Relaxed structures: C22H14N2

Hydrostatic pressure was applied to C22H14N2. The atoms and the lattice relaxed at each pressure.

C22H14N2 (P21/c), relaxed in HSE06+D3 (VASP):
{"group": "P2_1/c", "cell": {"a": 9.566, "b": 5.238, "c": 15.234, "beta": 112.39}, "sites": [["C", "4e", 0.0136, 0.681, 0.6265], ["C", "4e", 0.0675, 0.0327, 0.5393], ["C", "4e", 0.1067, 0.6153, 0.1235], ["C", "4e", 0.1196, 0.1189, 0.95], ["C", "4e", 0.1575, 0.2386, 0.5309], ["C", "4e", 0.2074, 0.6817, 0.7676], ["C", "4e", 0.2312, 0.6115, 0.2148], ["C", "4e", 0.3065, 0.6249, 0.8593], ["C", "4e", 0.3578, 0.0437, 0.7585], ["C", "4e", 0.4311, 0.719, 0.3998], ["C", "4e", 0.4556, 0.5103, 0.3501], ["H", "4e", 0.0392, 0.106, 0.2295], ["H", "4e", 0.1892, 0.5394, 0.4454], ["H", "4e", 0.259, 0.2135, 0.0908], ["H", "4e", 0.2851, 0.0347, 0.3976], ["H", "4e", 0.3817, 0.2061, 0.7228], ["H", "4e", 0.4475, 0.6127, 0.6164], ["H", "4e", 0.4898, 0.2428, 0.5287], ["N", "4e", 0.0738, 0.5635, 0.7138]]}

C22H14N2 (P21/c), at 1 GPa, relaxed in HSE06+D3 (VASP):
{"group": "P2_1/c", "cell": {"a": 9.31, "b": 5.128, "c": 14.995, "beta": 111.66}, "sites": [["C", "4e", 0.0138, 0.6715, 0.6273], ["C", "4e", 0.0685, 0.0335, 0.5395], ["C", "4e", 0.1083, 0.6188, 0.1243], ["C", "4e", 0.1218, 0.108, 0.9496], ["C", "4e", 0.1601, 0.2451, 0.5311], ["C", "4e", 0.2108, 0.673, 0.7694], ["C", "4e", 0.2346, 0.6142, 0.2161], ["C", "4e", 0.3109, 0.6161, 0.862], ["C", "4e", 0.3621, 0.0473, 0.7602], ["C", "4e", 0.4363, 0.7212, 0.403], ["C", "4e", 0.4606, 0.5062, 0.3529], ["H", "4e", 0.0409, 0.1244, 0.2308], ["H", "4e", 0.1926, 0.5547, 0.4449], ["H", "4e", 0.2631, 0.2058, 0.0914], ["H", "4e", 0.289, 0.0476, 0.4007], ["H", "4e", 0.3861, 0.2143, 0.7242], ["H", "4e", 0.4419, 0.6221, 0.6132], ["H", "4e", 0.484, 0.2414, 0.5247], ["N", "4e", 0.0752, 0.5506, 0.7153]]}

C22H14N2 (P21/c), at 1 GPa, relaxed in rVV10 (our DFT code):
{"group": "P2_1/c", "cell": {"a": 9.323, "b": 5.049, "c": 15.03, "beta": 111.66}, "sites": [["C", "4e", 0.0132, 0.6646, 0.6279], ["C", "4e", 0.0691, 0.0345, 0.5398], ["C", "4e", 0.1087, 0.6208, 0.125], ["C", "4e", 0.123, 0.0995, 0.9492], ["C", "4e", 0.1615, 0.2495, 0.0314], ["C", "4e", 0.212, 0.6669, 0.771], ["C", "4e", 0.2356, 0.6156, 0.217], ["C", "4e", 0.3129, 0.6096, 0.864], ["C", "4e", 0.3637, 0.0505, 0.761], ["C", "4e", 0.4393, 0.7234, 0.4049], ["C", "4e", 0.4632, 0.5036, 0.3543], ["H", "4e", 0.0428, 0.1418, 0.2315], ["H", "4e", 0.1943, 0.5666, 0.4444], ["H", "4e", 0.265, 0.1999, 0.0921], ["H", "4e", 0.2911, 0.0572, 0.4031], ["H", "4e", 0.3869, 0.2214, 0.7245], ["H", "4e", 0.4393, 0.6287, 0.6117], ["H", "4e", 0.4806, 0.239, 0.5224], ["N", "4e", 0.0746, 0.5416, 0.717]]}

C22H14N2 (P21/c), at 1 GPa, relaxed in r2SCAN+D3(BJ) (our DFT code):
{"group": "P2_1/c", "cell": {"a": 9.185, "b": 5.096, "c": 14.89, "beta": 111.11}, "sites": [["C", "4e", 0.0132, 0.667, 0.6274], ["C", "4e", 0.0688, 0.0349, 0.5398], ["C", "4e", 0.1082, 0.619, 0.1248], ["C", "4e", 0.1225, 0.1016, 0.9497], ["C", "4e", 0.1608, 0.2497, 0.5317], ["C", "4e", 0.2118, 0.669, 0.7701], ["C", "4e", 0.2349, 0.6137, 0.2169], ["C", "4e", 0.3127, 0.6108, 0.8628], ["C", "4e", 0.3625, 0.0513, 0.7614], ["C", "4e", 0.4385, 0.7232, 0.4041], ["C", "4e", 0.4619, 0.5037, 0.3544], ["H", "4e", 0.0424, 0.1349, 0.2307], ["H", "4e", 0.1931, 0.5641, 0.4452], ["H", "4e", 0.2636, 0.2003, 0.0925], ["H", "4e", 0.291, 0.0558, 0.4011], ["H", "4e", 0.3856, 0.2219, 0.7258], ["H", "4e", 0.4408, 0.627, 0.6114], ["H", "4e", 0.4813, 0.2385, 0.5235], ["N", "4e", 0.0754, 0.5439, 0.7157]]}

C22H14N2 (P21/c), at 2 GPa, relaxed in HSE06+D3 (VASP):
{"group": "P2_1/c", "cell": {"a": 9.124, "b": 5.058, "c": 14.792, "beta": 110.9}, "sites": [["C", "4e", 0.014, 0.6644, 0.6279], ["C", "4e", 0.0691, 0.0342, 0.5396], ["C", "4e", 0.1092, 0.6213, 0.1247], ["C", "4e", 0.123, 0.1, 0.9492], ["C", "4e", 0.1616, 0.25, 0.5311], ["C", "4e", 0.2129, 0.6664, 0.7705], ["C", "4e", 0.2365, 0.6162, 0.2169], ["C", "4e", 0.3136, 0.6098, 0.8637], ["C", "4e", 0.3642, 0.0501, 0.7612], ["C", "4e", 0.4393, 0.7228, 0.4049], ["C", "4e", 0.4632, 0.5032, 0.3545], ["H", "4e", 0.0427, 0.1386, 0.2316], ["H", "4e", 0.1945, 0.5659, 0.4444], ["H", "4e", 0.2654, 0.2005, 0.0918], ["H", "4e", 0.2913, 0.0566, 0.4028], ["H", "4e", 0.388, 0.2205, 0.7249], ["H", "4e", 0.4394, 0.6293, 0.6114], ["H", "4e", 0.4809, 0.2402, 0.5222], ["N", "4e", 0.0763, 0.5407, 0.7162]]}

C22H14N2 (P21/c), at 2 GPa, relaxed in rVV10 (our DFT code):
{"group": "P2_1/c", "cell": {"a": 9.132, "b": 5.001, "c": 14.85, "beta": 110.92}, "sites": [["C", "4e", 0.0132, 0.6585, 0.6281], ["C", "4e", 0.0697, 0.035, 0.5399], ["C", "4e", 0.1093, 0.6229, 0.1253], ["C", "4e", 0.1243, 0.0926, 0.9491], ["C", "4e", 0.1628, 0.2454, 0.0316], ["C", "4e", 0.2139, 0.661, 0.7716], ["C", "4e", 0.2373, 0.6174, 0.2175], ["C", "4e", 0.3154, 0.6038, 0.8651], ["C", "4e", 0.3655, 0.0528, 0.7619], ["C", "4e", 0.442, 0.7249, 0.4064], ["C", "4e", 0.4654, 0.5009, 0.3557], ["H", "4e", 0.0444, 0.154, 0.2317], ["H", "4e", 0.196, 0.5768, 0.4445], ["H", "4e", 0.2668, 0.1948, 0.0928], ["H", "4e", 0.2933, 0.0656, 0.4043], ["H", "4e", 0.3884, 0.227, 0.7253], ["H", "4e", 0.4371, 0.6349, 0.6101], ["H", "4e", 0.4777, 0.2377, 0.5205], ["N", "4e", 0.0755, 0.5328, 0.7174]]}

C22H14N2 (P21/c), at 2 GPa, relaxed in r2SCAN+D3(BJ) (our DFT code):
{"group": "P2_1/c", "cell": {"a": 9.002, "b": 5.037, "c": 14.712, "beta": 110.42}, "sites": [["C", "4e", 0.0131, 0.6607, 0.6277], ["C", "4e", 0.0693, 0.0355, 0.54], ["C", "4e", 0.1089, 0.6213, 0.1252], ["C", "4e", 0.124, 0.0944, 0.9496], ["C", "4e", 0.1622, 0.2459, 0.0319], ["C", "4e", 0.2137, 0.6627, 0.7709], ["C", "4e", 0.2368, 0.6158, 0.2175], ["C", "4e", 0.3152, 0.6045, 0.8641], ["C", "4e", 0.3647, 0.0533, 0.7624], ["C", "4e", 0.4414, 0.7254, 0.4058], ["C", "4e", 0.4644, 0.5017, 0.3559], ["H", "4e", 0.0437, 0.1476, 0.231], ["H", "4e", 0.1951, 0.5746, 0.4453], ["H", "4e", 0.2654, 0.195, 0.0932], ["H", "4e", 0.2931, 0.0648, 0.4026], ["H", "4e", 0.3875, 0.2271, 0.7266], ["H", "4e", 0.4381, 0.6326, 0.6096], ["H", "4e", 0.4781, 0.2364, 0.5214], ["N", "4e", 0.0763, 0.5347, 0.7163]]}

C22H14N2 (P21/c), at 4 GPa, relaxed in HSE06+D3 (VASP):
{"group": "P2_1/c", "cell": {"a": 8.842, "b": 4.962, "c": 14.524, "beta": 109.82}, "sites": [["C", "4e", 0.0137, 0.6545, 0.6283], ["C", "4e", 0.0699, 0.0351, 0.5398], ["C", "4e", 0.1102, 0.6248, 0.1253], ["C", "4e", 0.1252, 0.0883, 0.9491], ["C", "4e", 0.1638, 0.2428, 0.0314], ["C", "4e", 0.2155, 0.6571, 0.7717], ["C", "4e", 0.2392, 0.6191, 0.2179], ["C", "4e", 0.3172, 0.6003, 0.8657], ["C", "4e", 0.3673, 0.0539, 0.7627], ["C", "4e", 0.4433, 0.7257, 0.4073], ["C", "4e", 0.4669, 0.0008, 0.8568], ["H", "4e", 0.0442, 0.1581, 0.2322], ["H", "4e", 0.1972, 0.5833, 0.4446], ["H", "4e", 0.2682, 0.1918, 0.0929], ["H", "4e", 0.294, 0.0702, 0.405], ["H", "4e", 0.3906, 0.2301, 0.7262], ["H", "4e", 0.4355, 0.6388, 0.6088], ["H", "4e", 0.4765, 0.2375, 0.5191], ["N", "4e", 0.0773, 0.5267, 0.7171]]}

C22H14N2 (P21/c), at 4 GPa, relaxed in rVV10 (our DFT code):
{"group": "P2_1/c", "cell": {"a": 8.857, "b": 4.938, "c": 14.573, "beta": 109.73}, "sites": [["C", "4e", 0.0129, 0.6498, 0.6284], ["C", "4e", 0.0704, 0.0357, 0.5401], ["C", "4e", 0.1102, 0.6262, 0.1257], ["C", "4e", 0.1263, 0.0829, 0.9492], ["C", "4e", 0.1647, 0.2395, 0.032], ["C", "4e", 0.2164, 0.6523, 0.7724], ["C", "4e", 0.2396, 0.6205, 0.2182], ["C", "4e", 0.3186, 0.5951, 0.8665], ["C", "4e", 0.3681, 0.0553, 0.763], ["C", "4e", 0.4453, 0.7279, 0.4084], ["C", "4e", 0.4683, 0.0019, 0.8576], ["H", "4e", 0.0464, 0.1712, 0.2317], ["H", "4e", 0.1984, 0.5915, 0.4449], ["H", "4e", 0.2687, 0.1874, 0.094], ["H", "4e", 0.2957, 0.0776, 0.4061], ["H", "4e", 0.3906, 0.2335, 0.7263], ["H", "4e", 0.4341, 0.6425, 0.6078], ["H", "4e", 0.4742, 0.235, 0.5179], ["N", "4e", 0.0767, 0.5201, 0.7179]]}

C22H14N2 (P21/c), at 4 GPa, relaxed in r2SCAN+D3(BJ) (our DFT code):
{"group": "P2_1/c", "cell": {"a": 8.736, "b": 4.961, "c": 14.445, "beta": 109.3}, "sites": [["C", "4e", 0.0127, 0.6518, 0.6281], ["C", "4e", 0.07, 0.0362, 0.5402], ["C", "4e", 0.1097, 0.6247, 0.1257], ["C", "4e", 0.1262, 0.0843, 0.9496], ["C", "4e", 0.1642, 0.2398, 0.0323], ["C", "4e", 0.2161, 0.6537, 0.7719], ["C", "4e", 0.2392, 0.6191, 0.2183], ["C", "4e", 0.3184, 0.5953, 0.8657], ["C", "4e", 0.3675, 0.0554, 0.7636], ["C", "4e", 0.445, 0.7289, 0.408], ["C", "4e", 0.4677, 0.0007, 0.8579], ["H", "4e", 0.0456, 0.1657, 0.2312], ["H", "4e", 0.1977, 0.5897, 0.4456], ["H", "4e", 0.2674, 0.1872, 0.0945], ["H", "4e", 0.2955, 0.0774, 0.4045], ["H", "4e", 0.3903, 0.2334, 0.7276], ["H", "4e", 0.4346, 0.6396, 0.6072], ["H", "4e", 0.4744, 0.2331, 0.5186], ["N", "4e", 0.0772, 0.5218, 0.7169]]}
